Relaxed structures: CsAgC2

One point defect at a time was put into CsAgC2: O interstitial; H interstitial. The perfect cell has 32 atoms. Its lattice was held, and the atoms relaxed.

CsAgC2 (P42/mmc), relaxed in HSE06:
{"group": "P4_2/mmc", "cell": {"a": 5.294, "c": 8.965}, "sites": [["Ag", "2b", 0.5, 0.5, 0], ["C", "4m", 0.1168, 0.5, 0], ["Cs", "2e", 0, 0, 0.25]]}

CsAgC2 (P42/mmc), relaxed in r2SCAN+rVV10:
{"group": "P4_2/mmc", "cell": {"a": 5.268, "c": 8.326}, "sites": [["Ag", "2b", 0.5, 0.5, 0], ["C", "4m", 0.1177, 0.5, 0], ["Cs", "2e", 0, 0, 0.25]]}

A neutral O interstitial in CsAgC2 (P42/mmc), 32-atom cell, relaxed in HSE06:
33
Lattice="10.5886 0 0 0 -10.5886 0 -5.2943 5.2943 -8.9649" pbc="T T T"
C -2.564 -4.676 -8.852
C -2.564 -0.617 -8.852
C -2.588 0.619 -8.868
Ag -2.596 2.648 -8.891
C -2.588 4.676 -8.868
Ag -2.553 -2.647 -8.829
Cs 5.271 -5.434 -6.769
Cs 5.271 0.141 -6.769
Cs 0.126 -5.33 -6.685
Cs 0.126 0.036 -6.685
O 6.186 -2.647 -5.961
Ag -2.412 -2.647 -5.331
C 5.387 -2.647 -4.981
C -0.575 -2.647 -4.587
Ag -2.596 -7.941 -4.434
C -0.566 -7.941 -4.434
C 0.671 -7.941 -4.429
Ag 2.698 -7.941 -4.422
C 4.726 -7.941 -4.426
C 5.963 -7.941 -4.432
C 0.583 -2.647 -4.16
C 4.602 -2.647 -4.019
Ag 2.578 -2.647 -3.879
Cs 0.067 -5.336 -2.174
Cs 5.27 -5.299 -2.189
Cs 0.067 0.042 -2.174
Cs 5.27 0.005 -2.189
C 7.967 -9.971 -0.022
Ag 7.967 -7.941 -0.025
C 7.967 -5.911 -0.022
C 7.965 -4.674 -0.026
Ag 7.962 -2.647 -0.031
C 7.965 -0.619 -0.026

A neutral O interstitial in CsAgC2 (P42/mmc), 32-atom cell, relaxed in PBEsol:
33
Lattice="10.4772 0 0 0 -10.4772 0 -5.2386 5.2386 -8.5819" pbc="T T T"
Ag 2.654 2.62 -8.579
C -2.56 0.623 -8.513
C -2.56 4.617 -8.513
C -2.502 -4.617 -8.421
C -2.502 -0.62 -8.421
Ag -2.467 -2.619 -8.348
Cs 5.22 -5.41 -6.468
Cs 5.22 0.172 -6.468
Cs 0.145 -5.271 -6.385
Cs 0.145 0.034 -6.385
O 6.069 -2.619 -5.814
Ag -2.395 -2.619 -5.289
C 5.278 -2.619 -4.82
C -0.616 -2.619 -4.463
Ag -2.558 -7.857 -4.19
C -0.561 -7.857 -4.216
C 0.686 -7.857 -4.228
Ag 2.681 -7.857 -4.219
C 4.676 -7.857 -4.202
C 5.923 -7.857 -4.19
C 0.522 -2.619 -3.955
C 4.48 -2.619 -3.853
Ag 2.487 -2.619 -3.63
Cs 0.083 -5.284 -2.069
Cs 5.222 -5.225 -2.093
Cs 0.083 0.047 -2.069
Cs 5.222 -0.013 -2.093
Ag 7.894 -7.857 -0.075
C 7.894 -9.855 -0.047
C 7.894 -5.86 -0.047
C 7.894 -4.614 -0.015
Ag 2.654 -2.619 -0.01
C 7.894 -0.624 -0.015

A neutral O interstitial in CsAgC2 (P42/mmc), 32-atom cell, relaxed in r2SCAN:
33
Lattice="10.552 0 0 0 -10.552 0 -5.276 5.276 -8.6982" pbc="T T T"
C -2.564 0.621 -8.589
Ag -2.58 2.638 -8.638
C -2.564 4.656 -8.589
C -2.523 -4.658 -8.53
Ag -2.499 -2.638 -8.475
C -2.523 -0.618 -8.53
Cs 5.248 -5.46 -6.553
Cs 5.248 0.185 -6.553
Cs 0.157 -5.304 -6.461
Cs 0.157 0.029 -6.461
O 6.105 -2.638 -5.929
Ag -2.434 -2.638 -5.324
C 5.309 -2.638 -4.943
C -0.638 -2.638 -4.489
Ag -2.575 -7.914 -4.256
C -0.555 -7.914 -4.276
C 0.685 -7.914 -4.273
Ag 2.701 -7.914 -4.251
C 4.718 -7.914 -4.239
C 5.958 -7.914 -4.242
C 0.515 -2.638 -4.039
C 4.523 -2.638 -3.975
Ag 2.508 -2.638 -3.772
Cs 0.093 -5.321 -2.088
Cs 5.263 -5.253 -2.125
Cs 0.093 0.046 -2.088
Cs 5.263 -0.022 -2.125
Ag 7.952 -7.914 -0.056
C 7.95 -9.933 -0.041
C 7.95 -5.894 -0.041
C 7.945 -4.654 -0.029
Ag 7.942 -2.638 -0.021
C 7.945 -0.621 -0.029

A neutral O interstitial in CsAgC2 (P42/mmc), 32-atom cell, relaxed in r2SCAN+rVV10:
33
Lattice="10.5354 0 0 0 -10.5354 0 -5.2677 5.2677 -8.3257" pbc="T T T"
Ag -2.546 2.634 -8.278
Ag 2.676 2.634 -8.32
C -2.479 -4.649 -8.204
Ag -2.45 -2.633 -8.18
C -2.479 -0.618 -8.204
C -2.526 0.621 -8.233
C -2.526 4.647 -8.233
Cs 5.271 -5.496 -6.265
Cs 5.271 0.229 -6.265
Cs 0.17 -5.253 -6.156
Cs 0.17 -0.014 -6.156
O 6.028 -2.633 -5.811
Ag -2.517 -2.633 -5.126
C 5.21 -2.633 -4.843
C -0.75 -2.633 -4.228
C -0.531 -7.901 -4.099
C 0.709 -7.901 -4.093
Ag -2.546 -7.901 -4.039
Ag 2.721 -7.901 -4.025
C 4.735 -7.901 -3.982
C 5.975 -7.901 -3.99
C 4.409 -2.633 -3.887
C 0.411 -2.633 -3.794
Ag 2.412 -2.633 -3.585
Cs 5.302 -5.176 -2.059
Cs 5.302 -0.09 -2.059
Cs 0.103 -5.346 -1.975
Cs 0.103 0.079 -1.975
Ag 7.954 -7.901 -0.052
C 7.951 -9.917 -0.028
C 7.951 -5.885 -0.028
C 7.947 -4.646 -0.008
C 7.947 -0.621 -0.008

A neutral H interstitial in CsAgC2 (P42/mmc), 32-atom cell, spin-polarized, relaxed in HSE06:
33
Lattice="10.5886 0 0 0 -10.5886 0 -5.2943 5.2943 -8.9649" pbc="T T T"
C -2.647 -4.586 -8.474
H -2.647 -4.493 -7.357
Cs -0.051 -0.014 -6.822
Cs 5.346 -0.014 -6.822
Cs 0.162 -5.379 -6.702
Cs 5.132 -5.379 -6.702
Ag -2.647 -2.665 -4.572
C -0.618 -2.655 -4.567
C 5.913 -2.655 -4.567
C 0.618 -2.644 -4.562
Ag 2.647 -2.635 -4.555
C 4.676 -2.644 -4.562
Ag -2.647 2.591 -4.519
C -0.617 2.587 -4.513
C 0.619 2.58 -4.506
Ag 2.647 2.575 -4.497
C 4.675 2.58 -4.506
C 5.912 2.587 -4.513
Cs -0.03 -5.295 -2.322
Cs 5.324 -5.295 -2.322
Cs 0.059 -0.019 -2.252
Cs 5.235 -0.019 -2.252
C 2.647 -5.805 -0.237
C 2.647 -4.565 -0.23
C 7.941 -10 -0.078
Ag 7.941 -7.971 -0.067
Ag 2.647 -7.854 -0.079
C 7.941 -5.942 -0.055
C 7.941 -4.705 -0.057
Ag 7.941 -2.677 -0.073
Ag 2.647 -2.525 -0.137
C 7.941 -0.649 -0.081
C 2.647 -0.493 -0.017

A neutral H interstitial in CsAgC2 (P42/mmc), 32-atom cell, spin-polarized, relaxed in PBEsol:
33
Lattice="10.4772 0 0 0 -10.4772 0 -5.2386 5.2386 -8.5819" pbc="T T T"
C -2.619 4.771 -8.49
C -2.619 -4.467 -8.086
H -2.619 -4.246 -6.971
Cs -0.057 -0.008 -6.536
Cs 5.296 -0.008 -6.536
Cs 0.165 -5.358 -6.41
Cs 5.074 -5.358 -6.41
Ag -2.619 -2.678 -4.448
C -0.624 -2.653 -4.423
C 5.862 -2.653 -4.423
C 0.623 -2.63 -4.394
Ag 2.619 -2.617 -4.376
C 4.616 -2.63 -4.394
Ag -2.619 2.545 -4.318
C -0.623 2.54 -4.301
C 0.624 2.536 -4.271
C 4.614 2.536 -4.271
C 5.861 2.54 -4.301
Ag 2.619 2.534 -4.243
Cs -0.048 -5.239 -2.236
Cs 5.286 -5.239 -2.236
Cs 0.067 -0.051 -2.157
Cs 5.172 -0.051 -2.157
C 2.619 -5.706 -0.267
C 2.619 -4.456 -0.235
C 7.858 -9.905 -0.097
Ag 7.858 -7.908 -0.076
Ag 2.619 -7.724 -0.129
C 7.858 -5.911 -0.052
C 7.858 -4.664 -0.051
Ag 7.858 -2.67 -0.075
Ag 2.619 -2.452 -0.102
C 7.858 -0.675 -0.095

A neutral H interstitial in CsAgC2 (P42/mmc), 32-atom cell, spin-polarized, relaxed in r2SCAN:
33
Lattice="10.552 0 0 0 -10.552 0 -5.276 5.276 -8.6982" pbc="T T T"
C -2.638 4.791 -8.646
C -2.638 -4.54 -8.188
H -2.638 -4.393 -7.074
Cs -0.063 -0.01 -6.628
Cs 5.339 -0.01 -6.628
Cs 0.174 -5.374 -6.502
Cs 5.102 -5.374 -6.502
Ag -2.638 -2.664 -4.463
C -0.62 -2.65 -4.452
C 5.896 -2.65 -4.452
C 0.62 -2.636 -4.44
Ag 2.638 -2.627 -4.43
C 4.656 -2.636 -4.44
Ag -2.638 2.574 -4.376
C -0.619 2.568 -4.368
C 0.621 2.56 -4.352
C 4.655 2.56 -4.352
C 5.895 2.568 -4.368
Ag 2.638 2.556 -4.336
Cs -0.049 -5.278 -2.266
Cs 5.325 -5.278 -2.266
Cs 0.08 -0.033 -2.179
Cs 5.196 -0.033 -2.179
C 2.638 -5.768 -0.259
C 2.638 -4.525 -0.238
C 7.914 -9.974 -0.109
Ag 7.914 -7.955 -0.081
Ag 2.638 -7.807 -0.096
C 7.914 -5.937 -0.05
Ag 7.914 -2.68 -0.083
Ag 2.638 -2.499 -0.113
C 7.914 -0.662 -0.109
C 7.914 -4.697 -0.049

A neutral H interstitial in CsAgC2 (P42/mmc), 32-atom cell, spin-polarized, relaxed in r2SCAN+rVV10:
33
Lattice="10.5354 0 0 0 -10.5354 0 -5.2677 5.2677 -8.3257" pbc="T T T"
C -2.634 4.774 -8.247
C -2.634 -4.535 -7.806
H -2.634 -4.366 -6.694
Cs -0.078 -0.002 -6.346
Cs 5.346 -0.002 -6.346
Cs 0.186 -5.368 -6.231
Cs 5.081 -5.368 -6.231
Ag -2.634 -2.659 -4.273
C -0.62 -2.644 -4.268
C 0.62 -2.631 -4.263
Ag 2.634 -2.622 -4.256
C 4.648 -2.631 -4.263
C 5.888 -2.644 -4.268
Ag -2.634 2.576 -4.183
C -0.619 2.569 -4.172
C 5.887 2.569 -4.172
C 0.621 2.56 -4.148
Ag 2.634 2.556 -4.122
C 4.647 2.56 -4.148
Cs -0.068 -5.264 -2.173
Cs 5.336 -5.264 -2.173
Cs 0.103 -0.04 -2.084
Cs 5.164 -0.04 -2.084
C 2.634 -5.768 -0.283
C 2.634 -4.525 -0.249
C 7.902 -9.96 -0.142
Ag 7.902 -7.945 -0.086
Ag 2.634 -7.805 -0.119
Ag 7.902 -2.678 -0.096
Ag 2.634 -2.503 -0.103
C 7.902 -0.665 -0.146
C 7.902 -5.931 -0.028
C 7.902 -4.691 -0.03
